Relaxed structures: InTe

In InTe, one In atom in 16 was replaced by Sr or Gd. All runs used one cell of 32 atoms, in which the atoms and the lattice relaxed.

Sr substituting for In in InTe (Fm-3m), 1 in 16, relaxed in PBEsol:
{"group": "Im-3m", "cell": {"a": 12.387}, "sites": [["In", "6b", 0, 0, 0.5], ["In", "24h", 0, 0.2508, 0.2508], ["Sr", "2a", 0, 0, 0], ["Te", "8c", 0.25, 0.25, 0.25], ["Te", "12d", 0, 0.25, 0.5], ["Te", "12e", 0, 0, 0.2565]]}

Sr substituting for In in InTe (Fm-3m), 1 in 16, relaxed in r2SCAN:
{"group": "Im-3m", "cell": {"a": 12.536}, "sites": [["In", "6b", 0, 0, 0.5], ["In", "24h", 0, 0.251, 0.251], ["Sr", "2a", 0, 0, 0], ["Te", "8c", 0.25, 0.25, 0.25], ["Te", "12d", 0, 0.25, 0.5], ["Te", "12e", 0, 0, 0.2563]]}

Gd substituting for In in InTe (Fm-3m), 1 in 16, spin-polarized, relaxed in PBEsol:
{"group": "Im-3m", "cell": {"a": 12.374}, "sites": [["Gd", "2a", 0, 0, 0], ["In", "6b", 0, 0, 0.5], ["In", "24h", 0, 0.2514, 0.2514], ["Te", "8c", 0.25, 0.25, 0.25], ["Te", "12d", 0, 0.25, 0.5], ["Te", "12e", 0, 0, 0.248]]}

Gd substituting for In in InTe (Fm-3m), 1 in 16, spin-polarized, relaxed in r2SCAN:
{"group": "Im-3m", "cell": {"a": 12.525}, "sites": [["Gd", "2a", 0, 0, 0], ["In", "6b", 0, 0, 0.5], ["In", "24h", 0, 0.2516, 0.2516], ["Te", "8c", 0.25, 0.25, 0.25], ["Te", "12d", 0, 0.25, 0.5], ["Te", "12e", 0, 0, 0.2473]]}
